Relaxed structures: Ge2C3

Biaxial strain was applied to Ge2C3 in the (0001) plane. Positive strain is tensile. The atoms and the rest of the lattice relaxed, so that the only stress is the imposed one.

Ge2C3 (R3m), unstable to distortion according to a learned potential, relaxed in rVV10:
{"group": "R3m", "cell": {"a": 2.923, "c": 47.377}, "sites": [["C", "3a", 0, 0, 0.0104], ["C", "3a", 0, 0, 0.0423], ["C", "3a", 0, 0, 0.273], ["C", "3a", 0, 0, 0.3874], ["C", "3a", 0, 0, 0.4188], ["C", "3a", 0, 0, 0.6662], ["Ge", "3a", 0, 0, 0.2303], ["Ge", "3a", 0, 0, 0.6236], ["Ge", "3a", 0, 0, 0.772], ["Ge", "3a", 0, 0, 0.826]]}

Ge2C3 (R3m), -1% biaxial strain in the (0001) plane, relaxed in rVV10:
{"group": "R3m", "cell": {"a": 2.894, "c": 47.485}, "sites": [["C", "3a", 0, 0, 0.0104], ["C", "3a", 0, 0, 0.0424], ["C", "3a", 0, 0, 0.2728], ["C", "3a", 0, 0, 0.3873], ["C", "3a", 0, 0, 0.4187], ["C", "3a", 0, 0, 0.6663], ["Ge", "3a", 0, 0, 0.2301], ["Ge", "3a", 0, 0, 0.6237], ["Ge", "3a", 0, 0, 0.7722], ["Ge", "3a", 0, 0, 0.826]]}

Ge2C3 (R3m), -2% biaxial strain in the (0001) plane, relaxed in rVV10:
{"group": "R3m", "cell": {"a": 2.865, "c": 47.541}, "sites": [["C", "3a", 0, 0, 0.3336], ["C", "3a", 0, 0, 0.5814], ["C", "3a", 0, 0, 0.6127], ["C", "3a", 0, 0, 0.7275], ["C", "3a", 0, 0, 0.9576], ["C", "3a", 0, 0, 0.9896], ["Ge", "3a", 0, 0, 0.1738], ["Ge", "3a", 0, 0, 0.2275], ["Ge", "3a", 0, 0, 0.3762], ["Ge", "3a", 0, 0, 0.77]]}

Ge2C3 (R3m), -3% biaxial strain in the (0001) plane, relaxed in rVV10:
{"group": "R3m", "cell": {"a": 2.835, "c": 47.577}, "sites": [["C", "3a", 0, 0, 0.3336], ["C", "3a", 0, 0, 0.5814], ["C", "3a", 0, 0, 0.6128], ["C", "3a", 0, 0, 0.7278], ["C", "3a", 0, 0, 0.9575], ["C", "3a", 0, 0, 0.9896], ["Ge", "3a", 0, 0, 0.1736], ["Ge", "3a", 0, 0, 0.2272], ["Ge", "3a", 0, 0, 0.3762], ["Ge", "3a", 0, 0, 0.7702]]}

Ge2C3 (R3m), -3% biaxial strain in the (0001) plane, other dimensions held, relaxed in rVV10:
{"group": "R3m", "cell": {"a": 2.835, "c": 47.375}, "sites": [["C", "3a", 0, 0, 0.3337], ["C", "3a", 0, 0, 0.5812], ["C", "3a", 0, 0, 0.6127], ["C", "3a", 0, 0, 0.7281], ["C", "3a", 0, 0, 0.9575], ["C", "3a", 0, 0, 0.9897], ["Ge", "3a", 0, 0, 0.1732], ["Ge", "3a", 0, 0, 0.2269], ["Ge", "3a", 0, 0, 0.3764], ["Ge", "3a", 0, 0, 0.7706]]}
